Relaxed structures: Ge2Si

In Ge2Si, one Ge atom in 24 (site 1 of 4) was replaced by Al, P or Bi. All runs used one cell of 36 atoms, in which the atoms and the lattice relaxed.

Ge2Si (P-3m1), relaxed in r2SCAN (VASP):
{"group": "P-3m1", "cell": {"a": 3.952, "c": 19.337}, "sites": [["Ge", "2c", 0, 0, 0.0634], ["Ge", "2d", "1/3", "2/3", 0.1068], ["Ge", "2d", "1/3", "2/3", 0.2338], ["Ge", "2d", "1/3", "2/3", 0.6015], ["Si", "2c", 0, 0, 0.4394], ["Si", "2d", "1/3", "2/3", 0.7257]]}

Ge2Si (P-3m1), relaxed in PBEsol (GPAW):
{"group": "P-3m1", "cell": {"a": 3.96, "c": 19.371}, "sites": [["Ge", "2c", 0, 0, 0.0633], ["Ge", "2d", "1/3", "2/3", 0.1069], ["Ge", "2d", "1/3", "2/3", 0.2339], ["Ge", "2d", "1/3", "2/3", 0.6013], ["Si", "2c", 0, 0, 0.4395], ["Si", "2d", "1/3", "2/3", 0.7256]]}

Al substituting for Ge (site 1 of 4) in Ge2Si (P-3m1), 1 in 24, relaxed in r2SCAN (VASP):
{"group": "P31m", "cell": {"a": 6.863, "c": 19.323}, "sites": [["Al", "1a", 0, 0, 0.3993], ["Ge", "1a", 0, 0, 0.766], ["Ge", "1a", 0, 0, 0.8932], ["Ge", "2b", "1/3", "2/3", 0.4003], ["Ge", "2b", "1/3", "2/3", 0.7657], ["Ge", "2b", "1/3", "2/3", 0.8932], ["Ge", "3c", 0, 0.3326, 0.0634], ["Ge", "3c", 0, 0.3331, 0.9364], ["Ge", "3c", 0, 0.6655, 0.1066], ["Ge", "3c", 0, 0.667, 0.2341], ["Ge", "3c", 0, 0.6678, 0.6012], ["Si", "1a", 0, 0, 0.2729], ["Si", "2b", "1/3", "2/3", 0.2749], ["Si", "3c", 0, 0.3355, 0.5603], ["Si", "3c", 0, 0.3369, 0.4389], ["Si", "3c", 0, 0.6672, 0.7257]]}

Al substituting for Ge (site 1 of 4) in Ge2Si (P-3m1), 1 in 24, relaxed in PBEsol (GPAW):
{"group": "P31m", "cell": {"a": 6.878, "c": 19.348}, "sites": [["Al", "1a", 0, 0, 0.3996], ["Ge", "1a", 0, 0, 0.7659], ["Ge", "1a", 0, 0, 0.8931], ["Ge", "2b", "1/3", "2/3", 0.4005], ["Ge", "2b", "1/3", "2/3", 0.7655], ["Ge", "2b", "1/3", "2/3", 0.8931], ["Ge", "3c", 0, 0.3325, 0.0635], ["Ge", "3c", 0, 0.3331, 0.9364], ["Ge", "3c", 0, 0.6654, 0.1069], ["Ge", "3c", 0, 0.667, 0.2343], ["Ge", "3c", 0, 0.6679, 0.6009], ["Si", "1a", 0, 0, 0.2733], ["Si", "2b", "1/3", "2/3", 0.2751], ["Si", "3c", 0, 0.3356, 0.5601], ["Si", "3c", 0, 0.3365, 0.4388], ["Si", "3c", 0, 0.6673, 0.7255]]}

P substituting for Ge (site 1 of 4) in Ge2Si (P-3m1), 1 in 24, relaxed in r2SCAN (VASP):
{"group": "P31m", "cell": {"a": 6.835, "c": 19.269}, "sites": [["Ge", "1a", 0, 0, 0.7651], ["Ge", "1a", 0, 0, 0.893], ["Ge", "2b", "1/3", "2/3", 0.3976], ["Ge", "2b", "1/3", "2/3", 0.7658], ["Ge", "2b", "1/3", "2/3", 0.8932], ["Ge", "3c", 0, 0.3335, 0.9368], ["Ge", "3c", 0, 0.3343, 0.0642], ["Ge", "3c", 0, 0.6647, 0.6002], ["Ge", "3c", 0, 0.667, 0.2355], ["Ge", "3c", 0, 0.6685, 0.108], ["P", "1a", 0, 0, 0.3991], ["Si", "1a", 0, 0, 0.2776], ["Si", "2b", "1/3", "2/3", 0.2741], ["Si", "3c", 0, 0.3263, 0.4384], ["Si", "3c", 0, 0.3298, 0.5597], ["Si", "3c", 0, 0.6656, 0.7251]]}

P substituting for Ge (site 1 of 4) in Ge2Si (P-3m1), 1 in 24, relaxed in PBEsol (GPAW):
{"group": "P31m", "cell": {"a": 6.854, "c": 19.306}, "sites": [["Ge", "1a", 0, 0, 0.7648], ["Ge", "1a", 0, 0, 0.8929], ["Ge", "2b", "1/3", "2/3", 0.3978], ["Ge", "2b", "1/3", "2/3", 0.7657], ["Ge", "2b", "1/3", "2/3", 0.8932], ["Ge", "3c", 0, 0.3336, 0.9369], ["Ge", "3c", 0, 0.3346, 0.0643], ["Ge", "3c", 0, 0.6643, 0.5999], ["Ge", "3c", 0, 0.6673, 0.2358], ["Ge", "3c", 0, 0.6689, 0.1081], ["P", "1a", 0, 0, 0.3992], ["Si", "1a", 0, 0, 0.278], ["Si", "2b", "1/3", "2/3", 0.2742], ["Si", "3c", 0, 0.3256, 0.4384], ["Si", "3c", 0, 0.3294, 0.5596], ["Si", "3c", 0, 0.6655, 0.7248]]}

Bi substituting for Ge (site 1 of 4) in Ge2Si (P-3m1), 1 in 24, relaxed in r2SCAN (VASP):
{"group": "P31m", "cell": {"a": 6.906, "c": 19.424}, "sites": [["Bi", "1a", 0, 0, 0.3997], ["Ge", "1a", 0, 0, 0.7671], ["Ge", "1a", 0, 0, 0.8933], ["Ge", "2b", "1/3", "2/3", 0.3976], ["Ge", "2b", "1/3", "2/3", 0.7662], ["Ge", "2b", "1/3", "2/3", 0.8931], ["Ge", "3c", 0, 0.3324, 0.062], ["Ge", "3c", 0, 0.3331, 0.9356], ["Ge", "3c", 0, 0.6625, 0.2312], ["Ge", "3c", 0, 0.665, 0.1045], ["Ge", "3c", 0, 0.6684, 0.6033], ["Si", "1a", 0, 0, 0.2625], ["Si", "2b", "1/3", "2/3", 0.2729], ["Si", "3c", 0, 0.3366, 0.5643], ["Si", "3c", 0, 0.365, 0.4445], ["Si", "3c", 0, 0.668, 0.7273]]}

Bi substituting for Ge (site 1 of 4) in Ge2Si (P-3m1), 1 in 24, relaxed in PBEsol (GPAW):
{"group": "P31m", "cell": {"a": 6.924, "c": 19.449}, "sites": [["Bi", "1a", 0, 0, 0.3997], ["Ge", "1a", 0, 0, 0.767], ["Ge", "1a", 0, 0, 0.8933], ["Ge", "2b", "1/3", "2/3", 0.3975], ["Ge", "2b", "1/3", "2/3", 0.766], ["Ge", "2b", "1/3", "2/3", 0.893], ["Ge", "3c", 0, 0.3323, 0.062], ["Ge", "3c", 0, 0.3332, 0.9354], ["Ge", "3c", 0, 0.6622, 0.2313], ["Ge", "3c", 0, 0.665, 0.1045], ["Ge", "3c", 0, 0.6683, 0.6032], ["Si", "1a", 0, 0, 0.2627], ["Si", "2b", "1/3", "2/3", 0.2728], ["Si", "3c", 0, 0.3361, 0.5645], ["Si", "3c", 0, 0.3639, 0.4447], ["Si", "3c", 0, 0.6679, 0.7273]]}
